Relaxed structures: Rb2GeS3

Biaxial strain was applied to Rb2GeS3 in the (001) plane. Positive strain is tensile. The atoms and the rest of the lattice relaxed, so that the only stress is the imposed one.

Rb2GeS3 (C2/m), relaxed in AM05 (SIESTA):
{"group": "C2/m", "cell": {"a": 13.709, "b": 6.931, "c": 9.843, "beta": 125.37}, "sites": [["Ge", "4i", 0.1193, 0.5, 0.1824], ["Rb", "4i", 0.0861, 0, 0.3707], ["Rb", "4i", 0.1857, 0.5, 0.8168], ["S", "4g", 0, 0.254, 0], ["S", "4i", 0.1146, 0.5, 0.4011], ["S", "4i", 0.2052, 0, 0.7766]]}

Rb2GeS3 (C2/m), +1.5% biaxial strain in the (001) plane, relaxed in PBEsol (GPAW):
{"group": "C2/m", "cell": {"a": 13.642, "b": 6.934, "c": 9.631, "beta": 126.1}, "sites": [["Ge", "4i", 0.1212, 0.5, 0.1854], ["Rb", "4i", 0.0811, 0, 0.3627], ["Rb", "4i", 0.1851, 0.5, 0.8097], ["S", "4g", 0, 0.2558, 0], ["S", "4i", 0.1185, 0.5, 0.4087], ["S", "4i", 0.2045, 0, 0.7756]]}

Rb2GeS3 (C2/m), +1.5% biaxial strain in the (001) plane, relaxed in AM05 (SIESTA):
{"group": "C2/m", "cell": {"a": 13.914, "b": 7.035, "c": 9.835, "beta": 126.02}, "sites": [["Ge", "4i", 0.1203, 0.5, 0.1831], ["Rb", "4i", 0.085, 0, 0.368], ["Rb", "4i", 0.1814, 0.5, 0.8121], ["S", "4g", 0, 0.2574, 0], ["S", "4i", 0.1178, 0.5, 0.404], ["S", "4i", 0.2067, 0, 0.7773]]}

Rb2GeS3 (C2/m), +3% biaxial strain in the (001) plane, relaxed in PBEsol (GPAW):
{"group": "C2/m", "cell": {"a": 13.844, "b": 7.036, "c": 9.637, "beta": 126.8}, "sites": [["Ge", "4i", 0.1222, 0.5, 0.1862], ["Rb", "4i", 0.0797, 0, 0.3597], ["Rb", "4i", 0.1809, 0.5, 0.8059], ["S", "4g", 0, 0.2593, 0], ["S", "4i", 0.122, 0.5, 0.4115], ["S", "4i", 0.2059, 0, 0.7758]]}

Rb2GeS3 (C2/m), +3% biaxial strain in the (001) plane, relaxed in AM05 (SIESTA):
{"group": "C2/m", "cell": {"a": 14.119, "b": 7.139, "c": 9.824, "beta": 126.61}, "sites": [["Ge", "4i", 0.1211, 0.5, 0.1838], ["Rb", "4i", 0.0843, 0, 0.3655], ["Rb", "4i", 0.1774, 0.5, 0.808], ["S", "4g", 0, 0.2608, 0], ["S", "4i", 0.1208, 0.5, 0.407], ["S", "4i", 0.2084, 0, 0.7779]]}

Rb2GeS3 (C2/m), +4.5% biaxial strain in the (001) plane, relaxed in PBEsol (GPAW):
{"group": "C2/m", "cell": {"a": 14.046, "b": 7.139, "c": 9.639, "beta": 127.41}, "sites": [["Ge", "4i", 0.1231, 0.5, 0.1869], ["Rb", "4i", 0.0787, 0, 0.3569], ["Rb", "4i", 0.1764, 0.5, 0.8024], ["S", "4g", 0, 0.2628, 0], ["S", "4i", 0.1252, 0.5, 0.4144], ["S", "4i", 0.2074, 0, 0.7762]]}

Rb2GeS3 (C2/m), +4.5% biaxial strain in the (001) plane, relaxed in AM05 (SIESTA):
{"group": "C2/m", "cell": {"a": 14.325, "b": 7.243, "c": 9.809, "beta": 127.07}, "sites": [["Ge", "4i", 0.1218, 0.5, 0.1844], ["Rb", "4i", 0.0845, 0, 0.3634], ["Rb", "4i", 0.1727, 0.5, 0.8044], ["S", "4g", 0, 0.2644, 0], ["S", "4i", 0.1237, 0.5, 0.41], ["S", "4i", 0.2104, 0, 0.7786]]}

Rb2GeS3 (C2/m), +4.5% biaxial strain in the (001) plane, other dimensions held, relaxed in PBEsol (GPAW):
{"group": "C2/m", "cell": {"a": 14.046, "b": 7.139, "c": 9.768, "beta": 126.52}, "sites": [["Ge", "4i", 0.1209, 0.5, 0.1834], ["Rb", "4i", 0.0832, 0, 0.3633], ["Rb", "4i", 0.1773, 0.5, 0.8057], ["S", "4g", 0, 0.2632, 0], ["S", "4i", 0.1213, 0.5, 0.4067], ["S", "4i", 0.2091, 0, 0.7782]]}

Rb2GeS3 (C2/m), +4.5% biaxial strain in the (001) plane, other dimensions held, relaxed in AM05 (SIESTA):
{"group": "C2/m", "cell": {"a": 14.325, "b": 7.243, "c": 9.997, "beta": 126.56}, "sites": [["Ge", "4i", 0.1198, 0.5, 0.1811], ["Rb", "4i", 0.0888, 0, 0.3701], ["Rb", "4i", 0.1746, 0.5, 0.8109], ["S", "4g", 0, 0.2645, 0], ["S", "4i", 0.1197, 0.5, 0.4011], ["S", "4i", 0.2112, 0, 0.7792]]}
